Monoclinic Pb4Sn4Se2Te3S3 from first principles

This crystal was derived from Pb2Sn2SeTe3 (R3m; itself made from PbTe by substitution) by replacing 50% of the Te by S in an ordered pattern.

We optimised the atoms and lattice with plane-wave PBEsol in VASP, keeping the symmetry. We then ran the hybrid HSE06 (VASP) on the result. For comparison we relaxed it with the machine-learned potential PET-OMat-S.

Computing times, on virtual CPUs of a shared Intel Xeon server
Method | k-points | One run
PBEsol (VASP) | 6×3×2 | 4.8 min on 2 CPUs
r2SCAN (VASP) | 6×3×2 | 3.9 min on 6 CPUs
HSE06 (VASP) | 3×2×1 | 1.8 min on 12 CPUs
sX-LDA (VASP) | 3×2×1 | 3.3 min on 12 CPUs
PET-OMat-S | n/a | under 1 s on 1 CPU
One run is the wall time to compute the 16-atom cell from scratch, at fixed geometry with those k-points, plus any analysis of its bands, orbitals and charges, which differs between methods.

Spin-orbit coupling is left out of the properties listed below, though the crystal holds Pb and Te. The formation energy's elemental references include the S8 molecule. Optical values are for the mean permittivity over polarisations, from direct transitions, broadened by 0.1 eV or more, and lack excitons, local fields and phonons. They have a k-mesh of their own (8×4×4), which can leave them a few per cent off. For HSE06 they come from the transitions of PBEsol, all moved by the difference between the direct gaps, which can jump by a few tenths of an eV where that gap changes its k-point or its bands. The onset of absorption is not the band gap. In tests on known crystals, it was typically 23% too low in PBEsol and 8% too low in r2SCAN, but 9% too high with the hybrid HSE06.

Band gap (eV): PBEsol gives 0.05, HSE06 gives 0.28
Formation energy (eV/atom): PBEsol gives −0.386, PET-OMat-S gives −0.407
Volume per atom (Å³): PBEsol gives 28.98, PET-OMat-S gives 31.24
Onset of strong absorption (10 per μm), in eV: PBEsol gives 0.95, HSE06 gives 1.13
Reflectance at 589 nm (%): PBEsol gives 61.3, HSE06 gives 59.4

At 0 K, PET-OMat-S finds no imaginary vibration in a supercell of 32 atoms. Its PBEsol energy of mixing from Pb2Sn2SeTe3 and Pb2Sn2SeS3 in the R3m structure is +46 meV/atom.

The crystal is monoclinic (Pm). Its primitive cell in POSCAR format:
Pb4Sn4Se2Te3S3
1.0
-2.1473 -3.7192 0
-6.5001 3.7528 -0.0318
2.1133 -1.2201 -14.374
Se Sn Te S Pb
2 4 3 3 4
Direct
0 0.2572 0.7621
0.5 0.7529 0.7638
0.5 0.8324 0.1084
0 0.3797 0.1169
0.5 0.1108 0.8665
0 0.6188 0.8683
0 0.0027 0.999
0 0.7585 0.2485
0 0.511 0.5129
0.5 0.4983 0.0141
0.5 0.2642 0.2558
0.5 0.0136 0.5081
0 0.1444 0.3627
0.5 0.6032 0.3678
0 0.9031 0.6152
0.5 0.3491 0.63